Relaxed structures: TiFeO3

In TiFeO3, one Fe atom in 8 was replaced by Mg, Ni or Ge. All runs used one cell of 40 atoms, in which the atoms and the lattice relaxed.

Mg substituting for Fe in TiFeO3 (R3c), 1 in 8, spin-polarized, relaxed in PBE (Quantum ESPRESSO):
{"group": "R3", "cell": {"a": 10.221, "c": 13.85}, "sites": [["Fe", "3a", 0, 0, 0.4953], ["Fe", "9b", 0.0012, 0.4992, 0.9946], ["Fe", "9b", 0.0062, 0.5033, 0.4972], ["Mg", "3a", 0, 0, 0.0039], ["O", "9b", 0.0131, 0.843, 0.7272], ["O", "9b", 0.0138, 0.171, 0.2287], ["O", "9b", 0.0149, 0.6725, 0.2283], ["O", "9b", 0.017, 0.3434, 0.7293], ["O", "9b", 0.1526, 0.6709, 0.7292], ["O", "9b", 0.1555, 0.4853, 0.2283], ["O", "9b", 0.1606, 0.0152, 0.8971], ["O", "9b", 0.1621, 0.151, 0.3956], ["Ti", "3a", 0, 0, 0.2941], ["Ti", "3a", 0, 0, 0.7928], ["Ti", "9b", 0.0001, 0.5003, 0.2939], ["Ti", "9b", 0.0006, 0.5009, 0.7939]]}

Ni substituting for Fe in TiFeO3 (R3c), 1 in 8, spin-polarized, relaxed in PBE (Quantum ESPRESSO):
{"group": "R3", "cell": {"a": 10.197, "c": 13.87}, "sites": [["Fe", "3a", 0, 0, 0.4984], ["Fe", "9b", 0.0025, 0.5006, 0.9955], ["Fe", "9b", 0.1665, 0.8322, 0.8292], ["Ni", "3a", 0, 0, 0.9937], ["O", "9b", 0.0139, 0.1704, 0.2283], ["O", "9b", 0.0148, 0.3435, 0.7278], ["O", "9b", 0.0151, 0.843, 0.7287], ["O", "9b", 0.016, 0.6723, 0.2302], ["O", "9b", 0.154, 0.4845, 0.2294], ["O", "9b", 0.1557, 0.6708, 0.7288], ["O", "9b", 0.159, 0.0085, 0.8946], ["O", "9b", 0.162, 0.1505, 0.397], ["Ti", "3a", 0, 0, 0.297], ["Ti", "3a", 0, 0, 0.7903], ["Ti", "9b", 0.0019, 0.5009, 0.7949], ["Ti", "9b", 0.1682, 0.338, 0.6278]]}

Ge substituting for Fe in TiFeO3 (R3c), 1 in 8, spin-polarized, relaxed in PBE (Quantum ESPRESSO):
{"group": "R3", "cell": {"a": 10.328, "c": 13.79}, "sites": [["Fe", "3a", 0, 0, 0.4954], ["Fe", "9b", 0.0021, 0.5006, 0.995], ["Fe", "9b", 0.0036, 0.5001, 0.4975], ["Ge", "3a", 0, 0, 0.0106], ["O", "9b", 0.013, 0.8459, 0.7284], ["O", "9b", 0.0151, 0.3462, 0.7275], ["O", "9b", 0.0157, 0.1699, 0.2259], ["O", "9b", 0.0175, 0.6715, 0.2295], ["O", "9b", 0.1378, 0.6741, 0.7298], ["O", "9b", 0.1576, 0.4851, 0.2288], ["O", "9b", 0.1587, 0.1496, 0.3944], ["O", "9b", 0.1639, 0.0149, 0.8958], ["Ti", "3a", 0, 0, 0.2925], ["Ti", "3a", 0, 0, 0.7906], ["Ti", "9b", 0.0027, 0.5029, 0.2942], ["Ti", "9b", 0.1691, 0.3398, 0.1287]]}
